Relaxed structures: FeAl6

In FeAl6, one Al atom in 24 (site 3 of 3) was replaced by Co, Ni or As. All runs used one cell of 28 atoms, in which the atoms and the lattice relaxed.

FeAl6 (Cmcm), relaxed in HSE12:
{"group": "Cmcm", "cell": {"a": 7.347, "b": 6.391, "c": 8.704}, "sites": [["Al", "8e", 0.1758, 0, 0], ["Al", "8f", 0, 0.3536, 0.0994], ["Al", "8g", 0.182, 0.2872, 0.75], ["Fe", "4c", 0, 0.0436, 0.25]]}

Co substituting for Al (site 3 of 3) in FeAl6 (Cmcm), 1 in 24, relaxed in r2SCAN:
28
Lattice="-0.0414 6.3465 0 -7.427 0.0469 0 3.7342 -3.1967 8.59" pbc="T T T"
Al -1.317 0.111 0.092
Al -2.469 3.017 0.163
Al -0.023 2.227 0.904
Al -3.666 5.505 0.867
Fe 0.171 0.183 2.147
Co -2.391 1.156 2.147
Al -4.911 1.388 2.147
Fe -3.803 3.531 2.147
Al -6.058 4.532 2.147
Al -1.378 4.561 2.147
Al -3.624 -0.841 3.428
Al -0.023 2.227 3.391
Al -2.469 3.017 4.132
Al -1.317 0.111 4.203
Al 1.311 0.019 4.303
Al -5.047 3.236 4.328
Al -0.089 4.135 5.046
Al -3.774 0.918 5.222
Al -2.368 -1.305 6.313
Fe -0.01 -0.247 6.441
Al -1.39 1.856 6.426
Fe -3.744 2.95 6.443
Al 2.344 -1.341 6.459
Al 1.325 1.845 6.572
Al -0.04 -2.279 7.663
Al -3.782 0.985 7.839
Al -2.382 -3.131 8.582
Al -1.313 0.04 8.557

Co substituting for Al (site 3 of 3) in FeAl6 (Cmcm), 1 in 24, relaxed in PBEsol:
28
Lattice="-0.0478 6.3611 0 -7.4337 0.0543 0 3.7407 -3.2077 8.6032" pbc="T T T"
Al -1.317 0.119 0.094
Al -2.478 3.007 0.179
Al -0.023 2.235 0.909
Al -3.667 5.532 0.871
Fe 0.174 0.191 2.151
Co -2.385 1.171 2.151
Al -4.9 1.401 2.151
Fe -3.813 3.554 2.151
Al -6.067 4.557 2.151
Al -1.38 4.58 2.151
Al -3.62 -0.829 3.431
Al -0.023 2.235 3.393
Al -2.478 3.007 4.122
Al -1.317 0.119 4.208
Al 1.311 0.019 4.309
Al -5.053 3.255 4.338
Al -0.098 4.142 5.049
Al -3.787 0.915 5.24
Al -2.375 -1.314 6.316
Al -1.394 1.855 6.431
Al 2.347 -1.353 6.474
Fe -0.013 -0.254 6.45
Fe -3.753 2.953 6.455
Al 1.318 1.84 6.589
Al -0.046 -2.293 7.665
Al -3.791 0.988 7.855
Al -2.382 -3.135 8.596
Al -1.312 0.047 8.567

Co substituting for Al (site 3 of 3) in FeAl6 (Cmcm), 1 in 24, relaxed in r2SCAN+rVV10:
28
Lattice="-0.0409 6.3389 0 -7.4184 0.0462 0 3.7296 -3.1926 8.5749" pbc="T T T"
Al -1.316 0.11 0.091
Al -2.465 3.015 0.161
Al -0.024 2.224 0.902
Al -3.662 5.496 0.864
Fe 0.169 0.182 2.144
Co -2.389 1.155 2.144
Al -4.905 1.383 2.144
Fe -3.798 3.523 2.144
Al -6.052 4.524 2.144
Al -1.376 4.554 2.144
Al -3.621 -0.842 3.423
Al -0.024 2.224 3.386
Al -2.465 3.015 4.126
Al -1.316 0.11 4.196
Al 1.31 0.02 4.295
Al -5.041 3.231 4.32
Al -0.088 4.131 5.036
Al -3.769 0.918 5.211
Al -2.365 -1.302 6.304
Al 2.342 -1.338 6.447
Fe -0.009 -0.245 6.43
Al -1.387 1.855 6.415
Fe -3.739 2.948 6.432
Al 1.323 1.844 6.559
Al -0.039 -2.274 7.652
Al -3.777 0.985 7.826
Al -1.312 0.038 8.542
Al -2.379 -3.126 8.567

Co substituting for Al (site 3 of 3) in FeAl6 (Cmcm), 1 in 24, relaxed in HSE06:
28
Lattice="-0.0621 6.3604 0 -7.4159 0.0712 0 3.739 -3.2158 8.5921" pbc="T T T"
Al -1.311 0.118 0.103
Al -2.489 3.008 0.2
Al -0.04 2.228 0.918
Al -3.67 5.548 0.87
Fe 0.179 0.178 2.148
Co -2.362 1.247 2.148
Al -4.873 1.444 2.148
Fe -3.818 3.594 2.148
Al -6.054 4.583 2.148
Al -1.374 4.576 2.148
Al -3.608 -0.812 3.426
Al -0.04 2.228 3.378
Al -2.489 3.008 4.097
Al -1.311 0.118 4.193
Al 1.301 0.014 4.3
Al -5.048 3.271 4.335
Al -0.108 4.133 5.049
Al -3.785 0.918 5.242
Al -2.364 -1.325 6.288
Fe -0.013 -0.272 6.448
Al -1.395 1.847 6.429
Fe -3.752 2.943 6.44
Al 2.344 -1.369 6.459
Al 1.313 1.819 6.601
Al -0.046 -2.297 7.646
Al -3.785 0.988 7.839
Al -2.376 -3.13 8.589
Al -1.309 0.055 8.554

Co substituting for Al (site 3 of 3) in FeAl6 (Cmcm), 1 in 24, relaxed in HSE12:
28
Lattice="-0.0727 6.3583 0 -7.4013 0.0837 0 3.737 -3.221 8.5572" pbc="T T T"
Al -6.105 0.096 0.001
Al -1.31 0.11 0.107
Al -2.492 3.021 0.19
Al -0.057 2.219 0.916
Al -3.686 5.545 0.861
Fe 0.169 0.162 2.139
Co -2.308 1.329 2.139
Al -4.851 1.456 2.139
Fe -3.82 3.605 2.139
Al -6.058 4.583 2.139
Al -1.385 4.554 2.139
Al -3.613 -0.813 3.417
Al -0.057 2.219 3.363
Al -2.492 3.021 4.088
Al -1.31 0.11 4.172
Al 1.297 0.013 4.277
Al -5.048 3.275 4.315
Al -0.112 4.131 5.029
Al -3.773 0.927 5.217
Al -2.351 -1.324 6.261
Al 2.344 -1.373 6.428
Fe -0.013 -0.273 6.424
Al -1.393 1.848 6.408
Fe -3.75 2.948 6.412
Al 1.313 1.813 6.575
Al -0.036 -2.294 7.619
Al -3.776 0.994 7.807
Al -1.311 0.054 8.521

Ni substituting for Al (site 3 of 3) in FeAl6 (Cmcm), 1 in 24, relaxed in r2SCAN:
28
Lattice="-0.0415 6.36 0 -7.4266 0.047 0 3.734 -3.2035 8.5899" pbc="T T T"
Al -1.32 0.105 0.082
Al -2.464 3.048 0.135
Al -0.024 2.232 0.899
Al -3.688 5.507 0.861
Fe 0.141 0.189 2.147
Ni -2.391 1.21 2.147
Al -4.922 1.384 2.147
Fe -3.8 3.536 2.147
Al -6.064 4.547 2.147
Al -1.378 4.555 2.147
Al -3.646 -0.853 3.433
Al -0.024 2.232 3.396
Al -1.32 0.105 4.213
Al -2.464 3.048 4.16
Al 1.31 0.026 4.302
Al -5.047 3.227 4.324
Al -0.08 4.145 5.047
Al -3.764 0.918 5.223
Al -2.358 -1.313 6.336
Fe -0.002 -0.25 6.44
Al -1.383 1.852 6.423
Fe -3.736 2.954 6.445
Al 2.351 -1.352 6.462
Al 1.335 1.844 6.549
Al -0.03 -2.286 7.662
Al -3.772 0.988 7.838
Al -2.382 -3.13 8.583
Al -1.313 0.023 8.561

Ni substituting for Al (site 3 of 3) in FeAl6 (Cmcm), 1 in 24, relaxed in PBEsol:
28
Lattice="-0.047 6.3773 0 -7.4305 0.0536 0 3.7387 -3.2154 8.6013" pbc="T T T"
Al -1.321 0.113 0.085
Al -2.471 3.043 0.146
Al -0.023 2.241 0.902
Al -3.689 5.533 0.863
Fe 0.141 0.195 2.15
Ni -2.38 1.239 2.15
Al -4.908 1.397 2.15
Fe -3.805 3.559 2.15
Al -6.071 4.572 2.15
Al -1.378 4.571 2.15
Al -3.642 -0.845 3.437
Al -0.023 2.241 3.399
Al -1.321 0.113 4.215
Al -2.471 3.043 4.155
Al 1.309 0.024 4.306
Al -5.053 3.245 4.332
Al -0.089 4.153 5.051
Al -3.773 0.916 5.237
Al -2.364 -1.322 6.339
Fe -0.006 -0.258 6.448
Al -1.385 1.851 6.428
Al 2.353 -1.364 6.474
Fe -3.744 2.957 6.454
Al 1.328 1.839 6.562
Al -0.035 -2.3 7.665
Al -3.78 0.991 7.851
Al -2.383 -3.138 8.596
Al -1.314 0.029 8.57

Ni substituting for Al (site 3 of 3) in FeAl6 (Cmcm), 1 in 24, relaxed in r2SCAN+rVV10:
28
Lattice="-0.0413 6.3531 0 -7.4172 0.0468 0 3.7292 -3.1999 8.5752" pbc="T T T"
Al -1.319 0.104 0.082
Al -2.46 3.046 0.134
Al -0.025 2.228 0.896
Al -3.684 5.498 0.858
Fe 0.139 0.187 2.144
Ni -2.385 1.213 2.144
Al -4.915 1.381 2.144
Fe -3.794 3.53 2.144
Al -6.058 4.54 2.144
Al -1.375 4.547 2.144
Al -3.642 -0.855 3.43
Al -0.025 2.228 3.391
Al -1.319 0.104 4.205
Al -2.46 3.046 4.154
Al 1.309 0.026 4.294
Al -5.042 3.222 4.316
Al -0.079 4.141 5.037
Al -3.759 0.918 5.212
Al -2.355 -1.31 6.326
Fe -0.002 -0.248 6.429
Al -1.381 1.851 6.412
Fe -3.731 2.952 6.434
Al 2.348 -1.349 6.451
Al 1.333 1.844 6.537
Al -0.03 -2.282 7.65
Al -3.767 0.988 7.825
Al -1.312 0.022 8.547
Al -2.379 -3.127 8.569

Ni substituting for Al (site 3 of 3) in FeAl6 (Cmcm), 1 in 24, relaxed in HSE06:
28
Lattice="-0.0498 6.364 0 -7.4275 0.0567 0 3.7387 -3.2104 8.5965" pbc="T T T"
Al -1.314 0.109 0.087
Al -2.478 3.041 0.161
Al -0.023 2.236 0.907
Al -3.691 5.53 0.869
Fe 0.151 0.199 2.149
Ni -2.397 1.224 2.149
Al -4.906 1.423 2.149
Fe -3.814 3.577 2.149
Al -6.062 4.584 2.149
Al -1.376 4.579 2.149
Al -3.641 -0.834 3.429
Al -0.023 2.236 3.391
Al -2.478 3.041 4.137
Al -1.314 0.109 4.211
Al 1.304 0.024 4.305
Al -5.048 3.245 4.333
Al -0.088 4.135 5.062
Al -3.773 0.916 5.235
Al -2.358 -1.335 6.33
Fe -0.006 -0.272 6.447
Al -1.388 1.838 6.421
Fe -3.744 2.938 6.448
Al 2.351 -1.373 6.474
Al 1.331 1.819 6.565
Al -0.035 -2.294 7.66
Al -3.777 0.982 7.833
Al -2.384 -3.13 8.589
Al -1.31 0.034 8.562

Ni substituting for Al (site 3 of 3) in FeAl6 (Cmcm), 1 in 24, relaxed in HSE12:
28
Lattice="-0.0497 6.3483 0 -7.4134 0.0565 0 3.7315 -3.2024 8.5748" pbc="T T T"
Al -1.311 0.108 0.088
Al -2.474 3.034 0.165
Al -0.021 2.229 0.905
Al -3.685 5.515 0.867
Fe 0.151 0.198 2.144
Ni -2.395 1.221 2.144
Al -4.896 1.423 2.144
Fe -3.808 3.571 2.144
Al -6.048 4.575 2.144
Al -1.373 4.57 2.144
Al -3.635 -0.833 3.421
Al -0.021 2.229 3.382
Al -2.474 3.034 4.123
Al -1.311 0.108 4.199
Al 1.301 0.024 4.295
Al -5.038 3.237 4.323
Al -0.087 4.125 5.051
Al -3.766 0.916 5.22
Al -2.352 -1.333 6.313
Fe -0.006 -0.273 6.431
Al -1.387 1.833 6.404
Fe -3.737 2.93 6.431
Al 2.345 -1.37 6.458
Al 1.33 1.813 6.549
Al -0.035 -2.286 7.642
Al -3.769 0.979 7.811
Al -1.307 0.035 8.54
Al -2.381 -3.122 8.567

As substituting for Al (site 3 of 3) in FeAl6 (Cmcm), 1 in 24, relaxed in r2SCAN:
28
Lattice="0.005 6.3757 0 -7.4073 -0.0059 0 3.7011 -3.1849 8.7471" pbc="T T T"
Al -1.303 0.017 -0.001
Al -3.702 5.417 0.835
Al -0.014 2.281 0.872
Fe -0.034 0.264 2.187
As -2.535 1.166 2.187
Al -5.161 1.363 2.187
Fe -3.667 3.418 2.187
Al -1.316 4.502 2.187
Al -6.015 4.554 2.187
Al -3.707 -0.959 3.538
Al -0.014 2.281 3.501
Al -1.303 0.017 4.374
Al 1.316 0.033 4.377
Al -5.001 3.152 4.376
Al -2.378 3.191 4.388
Al 0.029 4.145 5.227
Al -3.699 0.916 5.28
Al -2.339 -1.317 6.521
Al 2.37 -1.336 6.567
Fe 0.033 -0.242 6.569
Al -1.331 1.849 6.554
Al 1.367 1.874 6.6
Fe -3.668 2.943 6.552
Al 0.002 -2.269 7.84
Al -3.678 0.954 7.893
Al -2.39 -3.158 8.744
Al -1.3 -0.033 8.745
Al 1.323 0.006 8.732

As substituting for Al (site 3 of 3) in FeAl6 (Cmcm), 1 in 24, relaxed in PBEsol:
28
Lattice="0.0016 6.393 0 -7.4179 -0.0019 0 3.7081 -3.1956 8.7552" pbc="T T T"
Al -1.301 0.01 0.001
Al -3.711 5.441 0.841
Al -0.022 2.284 0.874
Fe -0.02 0.26 2.189
As -2.537 1.198 2.189
Al -5.165 1.376 2.189
Fe -3.682 3.446 2.189
Al -1.325 4.526 2.189
Al -6.035 4.572 2.189
Al -3.712 -0.952 3.537
Al -0.022 2.284 3.504
Al -1.301 0.01 4.376
Al 1.318 0.03 4.383
Al -5.012 3.166 4.379
Al -2.387 3.202 4.389
Al 0.027 4.148 5.24
Al -3.702 0.922 5.271
Al -2.343 -1.328 6.531
Al 2.379 -1.347 6.575
Fe 0.034 -0.249 6.58
Al -1.329 1.849 6.557
Al 1.367 1.869 6.602
Fe -3.674 2.946 6.553
Al 0.006 -2.274 7.862
Al -3.683 0.95 7.893
Al -2.392 -3.168 8.75
Al 1.321 0.006 8.744
Al -1.303 -0.029 8.754

As substituting for Al (site 3 of 3) in FeAl6 (Cmcm), 1 in 24, relaxed in r2SCAN+rVV10:
28
Lattice="0.008 6.3675 0 -7.399 -0.0093 0 3.6955 -3.1791 8.7318" pbc="T T T"
Al -3.696 5.407 0.834
Al -0.01 2.278 0.87
Fe -0.037 0.264 2.183
As -2.521 1.167 2.183
Al -5.149 1.353 2.183
Fe -3.658 3.408 2.183
Al -6.008 4.544 2.183
Al -1.313 4.495 2.183
Al -3.704 -0.961 3.532
Al -0.01 2.278 3.496
Al -1.303 0.017 4.367
Al 1.314 0.032 4.368
Al -4.994 3.146 4.367
Al -2.374 3.184 4.381
Al 0.029 4.14 5.218
Al -3.696 0.914 5.269
Al -2.339 -1.315 6.512
Al -1.33 1.849 6.544
Fe -3.664 2.939 6.541
Al 2.366 -1.331 6.553
Fe 0.031 -0.24 6.557
Al 1.364 1.873 6.586
Al -0.001 -2.265 7.829
Al -3.675 0.951 7.88
Al -2.39 -3.156 8.73
Al 2.392 -3.162 8.73
Al -1.299 -0.033 8.731
Al 1.322 0.005 8.717

As substituting for Al (site 3 of 3) in FeAl6 (Cmcm), 1 in 24, relaxed in HSE06:
28
Lattice="-0.0022 6.3814 0 -7.3784 0.0025 0 3.6903 -3.1919 8.7857" pbc="T T T"
Al -3.69 5.433 0.847
Al -0.036 2.286 0.882
Fe -0.044 0.284 2.196
As -2.533 1.182 2.196
Al -5.161 1.41 2.196
Fe -3.665 3.452 2.196
Al -1.319 4.521 2.196
Al -5.996 4.587 2.196
Al -3.688 -0.949 3.545
Al -0.036 2.286 3.511
Al -1.289 0.002 4.395
Al 1.312 0.035 4.4
Al -4.989 3.16 4.398
Al -2.379 3.204 4.403
Al -3.674 0.923 5.294
Al 0.029 4.142 5.268
Al -2.324 -1.337 6.545
Al 2.368 -1.361 6.609
Fe 0.043 -0.267 6.608
Al -1.322 1.831 6.57
Al 1.364 1.853 6.634
Fe -3.647 2.925 6.571
Al 0.017 -2.269 7.884
Al -3.659 0.953 7.911
Al -2.376 -3.155 8.779
Al 2.402 -3.19 8.784
Al -1.298 -0.032 8.78
Al 1.311 0.012 8.775

As substituting for Al (site 3 of 3) in FeAl6 (Cmcm), 1 in 24, relaxed in HSE12:
28
Lattice="-0.0035 6.373 0 -7.3557 0.0039 0 3.6796 -3.1885 8.7689" pbc="T T T"
Al -3.681 5.422 0.845
Al -0.037 2.284 0.878
Fe -0.057 0.291 2.192
As -2.514 1.178 2.192
Al -5.15 1.416 2.192
Fe -3.654 3.445 2.192
Al -1.318 4.514 2.192
Al -5.98 4.583 2.192
Al -3.677 -0.951 3.539
Al -0.037 2.284 3.507
Al -1.285 -0.002 4.39
Al 1.307 0.036 4.39
Al -4.975 3.154 4.391
Al -2.373 3.203 4.396
Al -3.66 0.923 5.285
Al 0.029 4.141 5.259
Al -2.315 -1.336 6.534
Al 2.361 -1.36 6.598
Fe 0.045 -0.269 6.598
Al -1.318 1.829 6.555
Al 1.361 1.849 6.619
Fe -3.634 2.92 6.556
Al 0.02 -2.265 7.869
Al -3.647 0.957 7.895
Al -2.37 -3.148 8.763
Al -1.295 -0.034 8.763
Al 1.307 0.014 8.758
Al 2.391 3.183 8.763
